Crystal record: Ba2BiPbO6 (C2/m)

This crystal was built from BaBiO3 (C2/m) by replacing 50% of the Bi by Pb in an ordered pattern.

We optimised the atoms and lattice with plane-wave r2SCAN in our DFT code, keeping the symmetry. For comparison we relaxed it with PBE (VASP), the machine-learned potential MACE-MPA-0 and LDA (our DFT code).

Computing times, on virtual CPUs of a shared Intel Xeon (Granite Rapids) server
Method | k-points | One run
r2SCAN (our DFT code) | 6×6×6 | 62 s on 1 CPU
r2SCAN (VASP) | 6×6×6 | not given
PBE (VASP) | 6×6×6 | not given
LDA (our DFT code) | 6×6×6 | 32 s on 1 CPU
MS2 (VASP) | 6×6×6 | not given
MACE-MPA-0 | n/a | under 1 s on 1 CPU
One run is the wall time to compute the 10-atom cell from scratch, at fixed geometry with those k-points, plus any analysis of its bands, orbitals and charges, which differs between methods.

The density of states is a broadened average over interpolated bands, and can be 20% or more from the value at the Fermi level itself.

The crystal is monoclinic (C2/m). Its primitive cell in extended XYZ format, in Å:
10
Lattice="-3.0535 -3.0559 4.3217 3.0535 -3.0559 4.3217 0 6.1462 -0.0201" pbc="T T T"
O -1.519 -1.505 4.59
O -1.519 1.539 4.034
O 1.519 1.539 4.034
O 1.519 -1.505 4.59
O 0 0.387 6.451
O 0 -0.353 2.173
Ba 0 -3.023 6.479
Ba 0 3.057 2.145
Pb 0 0 0
Bi 0 0.017 4.312

Property | Method and value
Formation energy (eV/atom) | r2SCAN gives −1.962, PBE gives −1.787, MACE-MPA-0 gives −1.924, LDA gives −2.086
Volume per atom (Å³) | r2SCAN gives 16.18, PBE gives 16.72, MACE-MPA-0 gives 16.82, LDA gives 15.53
Bulk modulus (GPa) | MACE-MPA-0 gives 98
Density of states within 0.4 eV of E_F (states/eV per atom) | r2SCAN gives 0.09, PBE gives 0.11, LDA gives 0.10

It has no band gap in r2SCAN, and the states at the Fermi level are mainly O p and Bi s.

At 0 K, MACE-MPA-0 finds it unstable, with imaginary vibration in a supercell of 80 atoms (down to 32i cm⁻¹). Its r2SCAN energy of mixing from BaBiO3 and BaPbO3 in the C2/m structure is −6 meV/atom.